Computed properties of Sb3Al5PAs7 (R3m)

This crystal was modelled from In3Al5PAs7 (R3m; itself made from AlAs by substitution) by replacing In by Sb.

VASP relaxed the cell in r2SCAN, with PBE PAW potentials (Al, P, As, Sb), a 450 eV cutoff, Gaussian smearing of 0.1 eV. A copy was also relaxed with PBEsol (VASP) and the machine-learned potential MACE-MPA-0.

Computing times, on virtual CPUs of a shared Intel Xeon server
Method | k-points | One run
r2SCAN (VASP) | 9×9×9 | 5 min on 16 CPUs
PBEsol (VASP) | 9×9×9 | 3.5 min on 8 CPUs
r2SCAN+rVV10 (VASP) | 9×9×9 | 61 min on 8 CPUs
TASK (VASP) | 9×9×9 | 6 min on 8 CPUs
HSE06 (VASP) | 5×5×5 | 1.8 h on 16 CPUs
MACE-MPA-0 | n/a | under 1 s on 1 CPU
One run is the wall time to compute the 16-atom cell from scratch, at fixed geometry with those k-points, plus any analysis of its bands, orbitals and charges, which differs between methods.

A machine-learned potential finds that this structure, once disturbed, distorts and gains at least 62 meV per atom. The formation energy's elemental references include orthorhombic P. The density of states is a broadened average over interpolated bands, and can be 20% or more from the value at the Fermi level itself.

The crystal is trigonal (R3m). Its primitive cell in fractional coordinates:
a, b, c = 3.975, 3.975, 30.914 Å; α, β, γ = 93.69°, 93.69°, 60°
Al 0.9959 0.9959 0.9878
Al 0.3648 0.3648 0.0945
Al 0.504 0.504 0.5121
Al 0.2581 0.2581 0.7742
Al 0.627 0.627 0.8809
P 0.8424 0.8424 0.5271
As 0.338 0.338 0.014
As 0.7067 0.7067 0.1202
As 0.0887 0.0887 0.2661
As 0.4758 0.4758 0.4275
As 0.2309 0.2309 0.6927
As 0.6001 0.6001 0.8003
As 0.9691 0.9691 0.9073
Sb 0.7395 0.7395 0.2186
Sb 0.1271 0.1271 0.3812
Sb 0.8819 0.8819 0.6456

At 0 K, MACE-MPA-0 finds a vibration that is very soft or unstable.

Formation energy (eV/atom): r2SCAN gives −0.259, PBEsol gives −0.130, MACE-MPA-0 gives −0.214
Volume per atom (Å³): r2SCAN gives 26.37, PBEsol gives 25.66, MACE-MPA-0 gives 27.82
Density of states within 0.4 eV of E_F (states/eV per atom): r2SCAN gives 0.23, PBEsol gives 0.23

It has no band gap in r2SCAN, and the states at the Fermi level are mainly As p and Sb p.